Relaxed structures: NbFeNi2

In NbFeNi2, one Nb atom in 9 was replaced by V, Zr or Ta. All runs used one cell of 36 atoms, in which the atoms and the lattice relaxed.

NbFeNi2 (I4/mmm), spin-polarized, relaxed in r2SCAN:
{"group": "I4/mmm", "cell": {"a": 3.652, "c": 7.461}, "sites": [["Fe", "2b", 0, 0, 0.5], ["Nb", "2a", 0, 0, 0], ["Ni", "4d", 0, 0.5, 0.25]]}

V substituting for Nb in NbFeNi2 (I4/mmm), 1 in 9, spin-polarized, relaxed in r2SCAN (doubtful):
{"group": "I4/mmm", "cell": {"a": 10.913, "c": 7.451}, "sites": [["Fe", "2b", 0, 0, 0.5], ["Fe", "8h", 0.1625, 0.1625, 0], ["Fe", "8j", 0, 0.3323, 0.5], ["Nb", "8h", 0.1671, 0.1671, 0.5], ["Nb", "8i", 0, 0.3343, 0], ["Ni", "4d", 0, 0.5, 0.25], ["Ni", "16k", 0.1669, 0.3331, 0.25], ["Ni", "16n", 0, 0.164, 0.2479], ["V", "2a", 0, 0, 0]]}

V substituting for Nb in NbFeNi2 (I4/mmm), 1 in 9, spin-polarized, relaxed in PBEsol (doubtful):
{"group": "I4/mmm", "cell": {"a": 10.7, "c": 7.477}, "sites": [["Fe", "2b", 0, 0, 0.5], ["Fe", "8h", 0.1625, 0.1625, 0], ["Fe", "8j", 0, 0.3318, 0.5], ["Nb", "8h", 0.1664, 0.1664, 0.5], ["Nb", "8i", 0, 0.3349, 0], ["Ni", "4d", 0, 0.5, 0.25], ["Ni", "16k", 0.1668, 0.3332, 0.25], ["Ni", "16n", 0, 0.164, 0.2462], ["V", "2a", 0, 0, 0]]}

Zr substituting for Nb in NbFeNi2 (I4/mmm), 1 in 9, spin-polarized, relaxed in r2SCAN:
{"group": "I4/mmm", "cell": {"a": 10.986, "c": 7.477}, "sites": [["Fe", "2b", 0, 0, 0.5], ["Fe", "8h", 0.1697, 0.1697, 0], ["Fe", "8j", 0, 0.3339, 0.5], ["Nb", "8h", 0.1668, 0.1668, 0.5], ["Nb", "8i", 0, 0.333, 0], ["Ni", "4d", 0, 0.5, 0.25], ["Ni", "16k", 0.1665, 0.3335, 0.25], ["Ni", "16n", 0, 0.1693, 0.2526], ["Zr", "2a", 0, 0, 0]]}

Zr substituting for Nb in NbFeNi2 (I4/mmm), 1 in 9, spin-polarized, relaxed in PBEsol:
{"group": "I4/mmm", "cell": {"a": 10.788, "c": 7.491}, "sites": [["Fe", "2b", 0, 0, 0.5], ["Fe", "8h", 0.1697, 0.1697, 0], ["Fe", "8j", 0, 0.3342, 0.5], ["Nb", "8h", 0.1668, 0.1668, 0.5], ["Nb", "8i", 0, 0.3326, 0], ["Ni", "4d", 0, 0.5, 0.25], ["Ni", "16k", 0.1666, 0.3334, 0.25], ["Ni", "16n", 0, 0.169, 0.253], ["Zr", "2a", 0, 0, 0]]}

Ta substituting for Nb in NbFeNi2 (I4/mmm), 1 in 9, spin-polarized, relaxed in r2SCAN:
{"group": "I4/mmm", "cell": {"a": 10.951, "c": 7.461}, "sites": [["Fe", "2b", 0, 0, 0.5], ["Fe", "8h", 0.1668, 0.1668, 0], ["Fe", "8j", 0, 0.3332, 0.5], ["Nb", "8h", 0.1667, 0.1667, 0.5], ["Nb", "8i", 0, 0.3334, 0], ["Ni", "4d", 0, 0.5, 0.25], ["Ni", "16k", 0.1667, 0.3333, 0.25], ["Ni", "16n", 0, 0.1663, 0.2493], ["Ta", "2a", 0, 0, 0]]}

Ta substituting for Nb in NbFeNi2 (I4/mmm), 1 in 9, spin-polarized, relaxed in PBEsol:
{"group": "I4/mmm", "cell": {"a": 10.743, "c": 7.492}, "sites": [["Fe", "2b", 0, 0, 0.5], ["Fe", "8h", 0.1672, 0.1672, 0], ["Fe", "8j", 0, 0.3332, 0.5], ["Nb", "8h", 0.1664, 0.1664, 0.5], ["Nb", "8i", 0, 0.3335, 0], ["Ni", "4d", 0, 0.5, 0.25], ["Ni", "16k", 0.1667, 0.3333, 0.25], ["Ni", "16n", 0, 0.1665, 0.2493], ["Ta", "2a", 0, 0, 0]]}
